Crystal record: AuScZr2O6 (Pmm2)

AuScZr2O6 was modelled from AuInZr2O6 (Pmm2; itself made from PbTiO3 by substitution) by replacing In by Sc.

How was it computed?
VASP relaxed the cell in PBEsol, with PBE PAW potentials (O, Sc_sv, Zr_sv, Au), a 520 eV cutoff, Gaussian smearing of 0.02 eV.

Computing times, on virtual CPUs of a shared server
Method | k-points | One run
PBEsol (VASP) | 6×3×6 | 2.7 min on 1 CPU
One run is the wall time to compute the 10-atom cell from scratch, at fixed geometry with those k-points, plus any analysis of its bands, orbitals and charges, which differs between methods.

A machine-learned potential finds that this structure, once disturbed, distorts and gains at least 128 meV per atom. In PBEsol, the valence edge lies off the points of symmetry and was only roughly located, which at times puts the hole mass 10% or more off.

What does the calculation predict?
Property | PBEsol
Band gap (eV) | 1.45
Formation energy (eV/atom) | −2.681
Volume per atom (Å³) | 14.05
Harmonic-mean electron mass (m_e) | 0.414
Harmonic-mean hole mass (m_e) | 1.76

In PBEsol the gap is indirect; the valence edge is mainly O p and Au d; the conduction edge is mainly Au d and Au s. The machine-learned potential SevenNet-0 has no result, as it relaxes the crystal to another structure.

Where are the atoms?
{"space_group": "Pmm2 (No. 25)", "abc_angstrom": [3.994, 8.644, 4.068], "angles": [90, 90, 90], "sites": [["O", "1c", 0.5, 0, 0.5628], ["O", "2g", 0, 0.3223, 0.4949], ["O", "2h", 0.5, 0.2692, 0.0017], ["O", "1d", 0.5, 0.5, 0.603], ["Zr", "2h", 0.5, 0.2571, 0.4832], ["Sc", "1b", 0, 0.5, 0.8092], ["Au", "1a", 0, 0, 0.6851]]}

Zr has 6 O at 1.96 to 2.25 Å; Sc has 4 O at 2.00 to 2.17 Å.